Relaxed structures: CrTiN2

In CrTiN2, one Ti atom in 7 was replaced by Ta or W. All runs used one cell of 28 atoms, in which the atoms and the lattice relaxed.

CrTiN2 (R-3m), spin-polarized, relaxed in r2SCAN:
{"group": "R-3m", "cell": {"a": 2.993, "c": 14.197}, "sites": [["Cr", "3b", 0, 0, 0.5], ["N", "6c", 0, 0, 0.248], ["Ti", "3a", 0, 0, 0]]}

Ta substituting for Ti in CrTiN2 (R-3m), 1 in 7, spin-polarized, relaxed in r2SCAN:
{"group": "R-3", "cell": {"a": 7.954, "c": 14.227}, "sites": [["Cr", "3a", 0, 0, 0], ["Cr", "18f", 0.0476, 0.2394, 0.6686], ["N", "6c", 0, 0, 0.2525], ["N", "18f", 0.0466, 0.238, 0.9191], ["N", "18f", 0.0471, 0.2377, 0.4142], ["Ta", "3b", 0, 0, 0.5], ["Ti", "18f", 0.0443, 0.2332, 0.1664]]}

Ta substituting for Ti in CrTiN2 (R-3m), 1 in 7, spin-polarized, relaxed in PBEsol:
{"group": "R-3", "cell": {"a": 7.913, "c": 13.849}, "sites": [["Cr", "3b", 0, 0, 0.5], ["Cr", "18f", 0.048, 0.8089, 0.1707], ["N", "6c", 0, 0, 0.2466], ["N", "18f", 0.0456, 0.8081, 0.4195], ["N", "18f", 0.0471, 0.8083, 0.9134], ["Ta", "3a", 0, 0, 0], ["Ti", "18f", 0.0443, 0.811, 0.6668]]}

W substituting for Ti in CrTiN2 (R-3m), 1 in 7, spin-polarized, relaxed in r2SCAN:
{"group": "R-3", "cell": {"a": 7.941, "c": 14.203}, "sites": [["Cr", "3a", 0, 0, 0], ["Cr", "18f", 0.0488, 0.2385, 0.6665], ["N", "6c", 0, 0, 0.2528], ["N", "18f", 0.0474, 0.2386, 0.4139], ["N", "18f", 0.0478, 0.2381, 0.9188], ["Ti", "18f", 0.0454, 0.235, 0.1667], ["W", "3b", 0, 0, 0.5]]}

W substituting for Ti in CrTiN2 (R-3m), 1 in 7, spin-polarized, relaxed in PBEsol:
{"group": "R-3", "cell": {"a": 7.898, "c": 13.794}, "sites": [["Cr", "3a", 0, 0, 0], ["Cr", "18f", 0.0505, 0.2375, 0.6628], ["N", "6c", 0, 0, 0.2534], ["N", "18f", 0.0485, 0.2383, 0.9194], ["N", "18f", 0.0491, 0.242, 0.413], ["Ti", "18f", 0.0462, 0.2359, 0.1667], ["W", "3b", 0, 0, 0.5]]}
